Relaxed structures: HfTaNbN3

A uniaxial stress strained HfTaNbN3 along [100]. Positive strain is tensile. Indices refer to the conventional cell of the ordered crystal (P21/m). The atoms and the rest of the lattice relaxed, so that the only stress is the imposed one.

HfTaNbN3 (P21/m), -0.8% uniaxial strain along [100], relaxed in PBEsol (VASP):
{"group": "P2_1/m", "cell": {"a": 5.466, "b": 3.097, "c": 7.646, "beta": 90.06}, "sites": [["Hf", "2e", 0.4146, 0.25, 0.331], ["N", "2e", 0.101, 0.25, 0.1579], ["N", "2e", 0.2506, 0.75, 0.4989], ["N", "2e", 0.4375, 0.25, 0.8405], ["Nb", "2e", 0.09, 0.25, 0.6767], ["Ta", "2e", 0.2401, 0.75, 0.9774]]}

HfTaNbN3 (P21/m), -1.6% uniaxial strain along [100], relaxed in PBEsol (VASP):
{"group": "P2_1/m", "cell": {"a": 5.422, "b": 3.102, "c": 7.669, "beta": 90.16}, "sites": [["Hf", "2e", 0.415, 0.75, 0.6684], ["N", "2e", 0.1007, 0.75, 0.842], ["N", "2e", 0.2497, 0.25, 0.501], ["N", "2e", 0.4374, 0.75, 0.1594], ["Nb", "2e", 0.0899, 0.75, 0.323], ["Ta", "2e", 0.2407, 0.25, 0.0214]]}

HfTaNbN3 (P21/m), -2.4% uniaxial strain along [100], relaxed in PBEsol (VASP):
{"group": "P2_1/m", "cell": {"a": 5.377, "b": 3.108, "c": 7.691, "beta": 90.38}, "sites": [["Hf", "2e", 0.4154, 0.75, 0.668], ["N", "2e", 0.1005, 0.75, 0.8418], ["N", "2e", 0.2488, 0.25, 0.5008], ["N", "2e", 0.4371, 0.75, 0.1594], ["Nb", "2e", 0.0898, 0.75, 0.3228], ["Ta", "2e", 0.2412, 0.25, 0.0202]]}

HfTaNbN3 (P21/m), -2.4% uniaxial strain along [100], other dimensions held, relaxed in PBEsol (VASP):
{"group": "P2_1/m", "cell": {"a": 5.378, "b": 3.091, "c": 7.622, "beta": 90.25}, "sites": [["Hf", "2e", 0.4148, 0.25, 0.3318], ["N", "2e", 0.1001, 0.25, 0.1578], ["N", "2e", 0.2494, 0.75, 0.4992], ["N", "2e", 0.4369, 0.25, 0.8396], ["Nb", "2e", 0.089, 0.25, 0.6764], ["Ta", "2e", 0.2425, 0.75, 0.9796]]}
